Crystal record: Si2Bi3PO14 (P1)

Si2Bi3PO14 was derived from SiP2O7 (P21/c) by replacing 75% of the P by As in an ordered pattern, then replacing As by Bi.

How was it computed?
We optimised the atoms and lattice with plane-wave PBEsol in VASP. We then ran the hybrid HSE06+D3(BJ) (VASP) on the result.

Computing times, on virtual CPUs of a shared server
Method | k-points | One run
PBEsol (VASP) | 5×3×3 | 3.7 min on 2 CPUs
HSE06+D3(BJ) (VASP) | 3×2×2 | 3.4 min on 16 CPUs
One run is the wall time to compute the 20-atom cell from scratch, at fixed geometry with those k-points, plus any analysis of its bands, orbitals and charges, which differs between methods.

An atom moved by 1.2 Å as the cell relaxed, so its bonds may not be those that it was built with. The cell's proportions changed by 35% as it relaxed. Spin-orbit coupling is left out of the properties listed below, though the crystal holds Bi. The formation energy's elemental references include orthorhombic P.

Where are the atoms?
The crystal is triclinic (P1). Its primitive cell in extended XYZ format, in Å:
20
Lattice="5.1766 0.4934 -0.2361 0.2359 0.493 -8.0105 -1.1964 6.1235 -0.4248" pbc="T T T"
O 1.889 2.178 -7.733
O 2.905 1.854 -5.073
O 2.24 5.791 -7.958
O 1.834 4.973 -4.241
O 1.015 3.121 -2.174
O 4.409 1.96 -7.492
O 3.032 4.083 -6.385
O 0.227 5.963 -1.584
O 3.554 1.019 -1.759
O 0.803 3.074 -5.148
O -0.693 5.555 -6.446
O 3.854 3.626 -3.886
O 4.019 3.95 -0.604
O 0.404 0.48 -3.383
Si 2.819 0.634 -0.29
Si 2.452 3.514 -4.916
Bi 0.058 1.67 -1.083
Bi 4.948 1.774 -5.423
Bi 0.058 4.679 -3.273
P 3.53 5.075 -7.44

What is known of its stability?
At 0 K, the machine-learned potential MACE-MPA-0 finds no imaginary vibration in a supercell of 80 atoms.

What does the calculation predict?
Method | Band gap (eV) | Formation energy (eV/atom) | Volume per atom (Å³)
PBEsol | 0.54 | −1.528 | 12.86
HSE06+D3(BJ) | 1.64 | n/a | n/a

In PBEsol the gap is indirect; the valence edge is mainly O p; the conduction edge is mainly O p. mBJ in the program VASP has no result, as it failed a test of convergence.